Computed properties of Fe3Co5Ni2 (Cm)

The starting structure is that of Co (P6_3/mmc), with 3/10 of the Co replaced by Fe and 1/5 of the Co replaced by Ni in one ordered arrangement.

Structure relaxed by PBEsol in the program VASP. Also run on that structure: r2SCAN (VASP) and BEEF-vdW (VASP). Relaxed separately: the machine-learned potential MACE-MPA-0.

Computing times, on virtual CPUs of a shared Intel Xeon server
Method | k-points | One run
PBEsol (VASP) | 13×6×13 | not given
BEEF-vdW (VASP) | 13×6×13 | not given
r2SCAN (VASP) | 13×6×13 | not given
MACE-MPA-0 | n/a | under 1 s on 1 CPU
PBEsol+DMFT (w2dynamics) | 14×6×14 | 73 min on 16 CPUs
One run is the wall time to compute the 10-atom cell from scratch, at fixed geometry with those k-points, plus any analysis of its bands, orbitals and charges, which differs between methods. DMFT's k-points and times are for primitive cells, which can have fewer atoms, and one run covers its bands and all the iterations of its loop.

BEEF-vdW is a GGA with nonlocal correlation for dispersion forces, fitted with surface chemistry in mind. The density of states is a broadened average over interpolated bands, and can be 20% or more from the value at the Fermi level itself. The spins were started parallel, and another order may lie lower.

Property | Method and value
Formation energy (eV/atom) | PBEsol gives 0.039, MACE-MPA-0 gives 0.020
Spin moment per atom (μB) | PBEsol gives 1.64, r2SCAN gives 1.80, BEEF-vdW gives 1.67
Volume per atom (Å³) | PBEsol gives 10.59, MACE-MPA-0 gives 11.28
Bulk modulus (GPa) | MACE-MPA-0 gives 166
Density of states within 0.4 eV of E_F (states/eV per atom) | PBEsol gives 1.23, r2SCAN gives 0.84, BEEF-vdW gives 1.08

It has no band gap in PBEsol, and the states at the Fermi level are mainly Co d and Fe d. Dynamical mean-field theory (PBEsol+DMFT in w2dynamics; U = 7.3 eV and J = 0.88 eV on Co d; U = 6.6 eV and J = 0.82 eV on Fe d; U = 8.5 eV and J = 0.93 eV on Ni d) describes the paramagnet at 600 K. Such results depend on U and J. The paramagnet is a metal whose quasiparticles are damped, so its mass enhancement is rough. It has a mass enhancement of 2.3 and unscreened d moments of up to 1.5 μB.

At 0 K, MACE-MPA-0 finds no imaginary vibration at the zone centre. In PBEsol it is unstable against its elements.

data_Fe3Co5Ni2
_symmetry_space_group_name_H-M 'Cm'
_symmetry_Int_Tables_number 8
_cell_length_a 15.187
_cell_length_b 2.452
_cell_length_c 5.883
_cell_angle_alpha 90
_cell_angle_beta 104.77
_cell_angle_gamma 90
loop_
_atom_site_label
_atom_site_fract_x
_atom_site_fract_y
_atom_site_fract_z
Fe1 0.2817 0 0.1855
Fe2 0.882 0 0.9803
Fe3 0.4834 0 0.7828
Co1 0.1181 0 0.018
Co2 0.6823 0 0.3845
Co3 0.316 0 0.611
Co4 0.9184 0 0.4154
Co5 0.5186 0 0.2235
Ni1 0.7158 0 0.815
Ni2 0.0837 0 0.5841